Relaxed structures: SnTe

Films of SnTe with (001) faces were cut to different thicknesses. Each has the bulk's composition, and bare surfaces. The in-plane lattice was held at the bulk's, and all atoms relaxed.

The (001) surface of SnTe (Fm-3m), 6.3 Å film, relaxed in PBEsol (GPAW):
4
Lattice="4.4369 0 0 0 4.4369 0 0 0 16.1373" pbc="T T F"
Te 0 0 6.48
Sn 2.218 2.218 6.76
Sn 0 0 9.377
Te 2.218 2.218 9.657

The (001) surface of SnTe (Fm-3m), 9.4 Å film, relaxed in PBEsol (GPAW):
6
Lattice="4.4369 0 0 0 4.4369 0 0 0 19.2747" pbc="T T F"
Te 0 0 6.556
Sn 2.218 2.218 6.632
Sn 0 0 9.637
Te 2.218 2.218 9.637
Sn 2.218 2.218 12.642
Te 0 0 12.719

The (001) surface of SnTe (Fm-3m), 12.5 Å film, relaxed in PBEsol (GPAW):
8
Lattice="4.4369 0 0 0 4.4369 0 0 0 22.412" pbc="T T F"
Te 0 0 6.465
Sn 2.218 2.218 6.704
Sn 0 0 9.441
Te 2.218 2.218 9.648
Te 0 0 12.764
Sn 2.218 2.218 12.971
Sn 0 0 15.708
Te 2.218 2.218 15.947

The (001) surface of SnTe (Fm-3m), 15.7 Å film, relaxed in PBEsol (GPAW):
10
Lattice="4.4369 0 0 0 4.4369 0 0 0 25.5493" pbc="T T F"
Te 0 0 6.523
Sn 2.218 2.218 6.66
Sn 0 0 9.545
Te 2.218 2.218 9.625
Te 0 0 12.775
Sn 2.218 2.218 12.775
Te 2.218 2.218 15.924
Sn 0 0 16.005
Sn 2.218 2.218 18.889
Te 0 0 19.026
